Relaxed structures: W2PtNi

Biaxial strain was applied to W2PtNi in the (001) plane. Positive strain is tensile. Indices refer to the conventional cell of the ordered crystal (Pmmm). On the tetragonal axes of the simpler crystal in which Ni and Pt aren't told apart, (001) is of the type {100}. The atoms and the rest of the lattice relaxed, so that the only stress is the imposed one.

W2PtNi (Pmmm), +0.5% biaxial strain in the (001) plane, relaxed in PBE (our DFT code):
{"group": "Pmmm", "cell": {"a": 2.715, "b": 4.015, "c": 5.393}, "sites": [["Ni", "1h", 0.5, 0.5, 0.5], ["Pt", "1f", 0.5, 0.5, 0], ["W", "2q", 0, 0, 0.2631]]}

W2PtNi (Pmmm), +0.5% biaxial strain in the (001) plane, relaxed in PBEsol (VASP):
{"group": "Pmmm", "cell": {"a": 2.688, "b": 3.969, "c": 5.336}, "sites": [["Ni", "1h", 0.5, 0.5, 0.5], ["Pt", "1f", 0.5, 0.5, 0], ["W", "2q", 0, 0, 0.2624]]}

W2PtNi (Pmmm), +1% biaxial strain in the (001) plane, relaxed in PBE (our DFT code):
{"group": "Pmmm", "cell": {"a": 2.728, "b": 4.035, "c": 5.377}, "sites": [["Ni", "1h", 0.5, 0.5, 0.5], ["Pt", "1f", 0.5, 0.5, 0], ["W", "2q", 0, 0, 0.2627]]}

W2PtNi (Pmmm), +1% biaxial strain in the (001) plane, relaxed in PBEsol (VASP):
{"group": "Pmmm", "cell": {"a": 2.702, "b": 3.988, "c": 5.32}, "sites": [["Ni", "1h", 0.5, 0.5, 0.5], ["Pt", "1f", 0.5, 0.5, 0], ["W", "2q", 0, 0, 0.2621]]}

W2PtNi (Pmmm), +1.5% biaxial strain in the (001) plane, relaxed in PBE (our DFT code):
{"group": "Pmmm", "cell": {"a": 2.742, "b": 4.054, "c": 5.362}, "sites": [["Ni", "1h", 0.5, 0.5, 0.5], ["Pt", "1f", 0.5, 0.5, 0], ["W", "2q", 0, 0, 0.2624]]}

W2PtNi (Pmmm), +1.5% biaxial strain in the (001) plane, relaxed in PBEsol (VASP):
{"group": "Pmmm", "cell": {"a": 2.715, "b": 4.008, "c": 5.306}, "sites": [["Ni", "1h", 0.5, 0.5, 0.5], ["Pt", "1f", 0.5, 0.5, 0], ["W", "2q", 0, 0, 0.2617]]}

W2PtNi (Pmmm), +1.5% biaxial strain in the (001) plane, relaxed in r2SCAN (our DFT code):
{"group": "Pmmm", "cell": {"a": 2.721, "b": 4.035, "c": 5.317}, "sites": [["Ni", "1h", 0.5, 0.5, 0.5], ["Pt", "1f", 0.5, 0.5, 0], ["W", "2q", 0, 0, 0.2625]]}

W2PtNi (Pmmm), +1.5% biaxial strain in the (001) plane, other dimensions held, relaxed in PBE (our DFT code):
{"group": "Pmmm", "cell": {"a": 2.742, "b": 4.054, "c": 5.409}, "sites": [["Ni", "1h", 0.5, 0.5, 0.5], ["Pt", "1f", 0.5, 0.5, 0], ["W", "2q", 0, 0, 0.263]]}

W2PtNi (Pmmm), +1.5% biaxial strain in the (001) plane, other dimensions held, relaxed in PBEsol (VASP):
{"group": "Pmmm", "cell": {"a": 2.715, "b": 4.008, "c": 5.353}, "sites": [["Ni", "1h", 0.5, 0.5, 0.5], ["Pt", "1f", 0.5, 0.5, 0], ["W", "2q", 0, 0, 0.2624]]}
